Computed properties of HfTi2AlC4 (Pmmm)

This crystal was built from HfZr2AlC4 (Pmmm; itself made from HfZrC2 by substitution) by replacing Zr by Ti.

r2SCAN: meta-GGA DFT (our DFT code), gave the structure
PBEsol: plane-wave DFT (our DFT code), relaxed for itself

Computing times, on virtual CPUs of a shared AMD EPYC server
Method | k-points | One run
r2SCAN (our DFT code) | 11×8×5 | 53 s on 1 CPU
PBEsol (our DFT code) | 11×8×5 | 41 s on 1 CPU
r2SCAN-L (VASP) | 11×8×5 | not given
LAK (VASP) | 11×8×5 | not given
HSE06 (our DFT code) | 9×7×4 | 53 s on 2 CPUs
PBEsol+DMFT (w2dynamics) | 12×8×6 | not given
One run is the wall time to compute the 8-atom cell from scratch, at fixed geometry with those k-points, plus any analysis of its bands, orbitals and charges, which differs between methods. DMFT's k-points and times are for primitive cells, which can have fewer atoms, and one run covers its bands and all the iterations of its loop.

The formation energy's elemental references include diamond-cubic C. The resistivity is only the part that phonons cause in a perfect, ordered crystal, by the Boltzmann equation with harmonic phonons and no thermal expansion. In tests, half of 74 compounds measured 1.1 to 2 times r2SCAN's value, or 1.2 to 2.1 times PBEsol's, in part from their defects. A quarter measured more, carbides often several times as much, and a few about a third less than was computed. Spin-orbit coupling is left out, and can matter with Hf: in tests with Ta, W, Re, Ir and Pt, leaving it out put the resistivity 4 to 36% low. The mean over directions is the inverse of the mean conductivity, and is near a polycrystal's value.

data_HfTi2AlC4
_symmetry_space_group_name_H-M 'Pmmm'
_symmetry_Int_Tables_number 47
_cell_length_a 3.117
_cell_length_b 4.462
_cell_length_c 6.156
_cell_angle_alpha 90
_cell_angle_beta 90
_cell_angle_gamma 90
loop_
_atom_site_label
_atom_site_fract_x
_atom_site_fract_y
_atom_site_fract_z
C1 0 0.5 0
C2 0.5 0 0.2402
C3 0 0.5 0.5
Al1 0 0 0
Ti1 0.5 0.5 0.2425
Hf1 0 0 0.5

Method | Formation energy (eV/atom) | Volume per atom (Å³) | Resistivity from phonons at 300 K (mean over directions), in μΩ cm | Bulk modulus (GPa)
r2SCAN | −0.596 | 10.70 | 23.7 | n/a
PBEsol | −0.481 | 10.50 | 22.3 | 237

It has no band gap in r2SCAN, and the states at the Fermi level are mainly C p and Ti d. It has none in HSE06 either. Dynamical mean-field theory (PBEsol+DMFT in w2dynamics; U = 3.7 eV and J = 0.57 eV on Ti d) describes the paramagnet at 600 K. Such results depend on U and J. The paramagnet is a Fermi liquid. It has a mass enhancement of 1.0 and no large unscreened d moment.

At 0 K, r2SCAN finds no imaginary vibration in a supercell of 192 atoms.